Relaxed structures: SrYAu2Ga2

In SrYAu2Ga2, every Y atom was replaced by Sc, La, Gd or Er. Each began in the structure of SrYAu2Ga2, and the atoms and the lattice relaxed within its symmetry.

SrYAu2Ga2 (P-3m1), relaxed in PBEsol (our DFT code):
{"group": "P-3m1", "cell": {"a": 4.56, "c": 7.407}, "sites": [["Au", "2d", "1/3", "2/3", 0.2948], ["Ga", "2d", "1/3", "2/3", 0.7067], ["Sr", "1a", 0, 0, 0], ["Y", "1b", 0, 0, 0.5]]}

SrYAu2Ga2 (P-3m1), relaxed in HSE06 (our DFT code):
{"group": "P-3m1", "cell": {"a": 4.603, "c": 7.551}, "sites": [["Au", "2d", "1/3", "2/3", 0.2984], ["Ga", "2d", "1/3", "2/3", 0.7032], ["Sr", "1a", 0, 0, 0], ["Y", "1b", 0, 0, 0.5]]}

SrYAu2Ga2 (P-3m1), relaxed in BLYP (SIESTA):
{"group": "P-3m1", "cell": {"a": 4.702, "c": 7.729}, "sites": [["Au", "2d", "1/3", "2/3", 0.2915], ["Ga", "2d", "1/3", "2/3", 0.7085], ["Sr", "1a", 0, 0, 0], ["Y", "1b", 0, 0, 0.5]]}

SrScAu2Ga2 (P-3m1), relaxed in HSE06 (our DFT code):
{"group": "P-3m1", "cell": {"a": 4.508, "c": 7.451}, "sites": [["Au", "2d", "1/3", "2/3", 0.3109], ["Ga", "2d", "1/3", "2/3", 0.6934], ["Sc", "1b", 0, 0, 0.5], ["Sr", "1a", 0, 0, 0]]}

SrLaAu2Ga2 (P-3m1), relaxed in r2SCAN (our DFT code):
{"group": "P-3m1", "cell": {"a": 4.556, "c": 8.245}, "sites": [["Au", "2d", "1/3", "2/3", 0.263], ["Ga", "2d", "1/3", "2/3", 0.7345], ["La", "1b", 0, 0, 0.5], ["Sr", "1a", 0, 0, 0]]}

SrLaAu2Ga2 (P-3m1), relaxed in HSE06 (our DFT code):
{"group": "P-3m1", "cell": {"a": 4.684, "c": 7.73}, "sites": [["Au", "2d", "1/3", "2/3", 0.2729], ["Ga", "2d", "1/3", "2/3", 0.7253], ["La", "1b", 0, 0, 0.5], ["Sr", "1a", 0, 0, 0]]}

SrLaAu2Ga2 (P-3m1), relaxed in BLYP (SIESTA):
{"group": "P-3m1", "cell": {"a": 4.705, "c": 8.353}, "sites": [["Au", "2d", "1/3", "2/3", 0.2629], ["Ga", "2d", "1/3", "2/3", 0.7356], ["La", "1b", 0, 0, 0.5], ["Sr", "1a", 0, 0, 0]]}

SrGdAu2Ga2 (P-3m1), spin-polarized, relaxed in r2SCAN (our DFT code):
{"group": "P-3m1", "cell": {"a": 4.59, "c": 7.617}, "sites": [["Au", "2d", "1/3", "2/3", 0.2906], ["Ga", "2d", "1/3", "2/3", 0.7103], ["Gd", "1b", 0, 0, 0.5], ["Sr", "1a", 0, 0, 0]]}

SrGdAu2Ga2 (P-3m1), spin-polarized, relaxed in HSE06 (our DFT code):
{"group": "P-3m1", "cell": {"a": 4.623, "c": 7.575}, "sites": [["Au", "2d", "1/3", "2/3", 0.2924], ["Ga", "2d", "1/3", "2/3", 0.7075], ["Gd", "1b", 0, 0, 0.5], ["Sr", "1a", 0, 0, 0]]}

SrErAu2Ga2 (P-3m1), spin-polarized, relaxed in r2SCAN (our DFT code):
{"group": "P-3m1", "cell": {"a": 4.56, "c": 7.563}, "sites": [["Au", "2d", "1/3", "2/3", 0.2965], ["Er", "1b", 0, 0, 0.5], ["Ga", "2d", "1/3", "2/3", 0.7064], ["Sr", "1a", 0, 0, 0]]}

SrErAu2Ga2 (P-3m1), spin-polarized, relaxed in HSE06 (our DFT code):
{"group": "P-3m1", "cell": {"a": 4.586, "c": 7.556}, "sites": [["Au", "2d", "1/3", "2/3", 0.3008], ["Er", "1b", 0, 0, 0.5], ["Ga", "2d", "1/3", "2/3", 0.7019], ["Sr", "1a", 0, 0, 0]]}

SrScAu2Ga2 (P-3m1), held on the lattice of SrYAu2Ga2, relaxed in PBEsol (our DFT code):
{"group": "P-3m1", "cell": {"a": 4.56, "c": 7.407}, "sites": [["Au", "2d", "1/3", "2/3", 0.3113], ["Ga", "2d", "1/3", "2/3", 0.6913], ["Sc", "1b", 0, 0, 0.5], ["Sr", "1a", 0, 0, 0]]}

SrScAu2Ga2 (P-3m1), held on the lattice of SrYAu2Ga2, relaxed in r2SCAN (our DFT code):
{"group": "P-3m1", "cell": {"a": 4.579, "c": 7.568}, "sites": [["Au", "2d", "1/3", "2/3", 0.3129], ["Ga", "2d", "1/3", "2/3", 0.6905], ["Sc", "1b", 0, 0, 0.5], ["Sr", "1a", 0, 0, 0]]}

SrScAu2Ga2 (P-3m1), held on the lattice of SrYAu2Ga2, relaxed in HSE06 (our DFT code):
{"group": "P-3m1", "cell": {"a": 4.603, "c": 7.555}, "sites": [["Au", "2d", "1/3", "2/3", 0.3149], ["Ga", "2d", "1/3", "2/3", 0.6901], ["Sc", "1b", 0, 0, 0.5], ["Sr", "1a", 0, 0, 0]]}
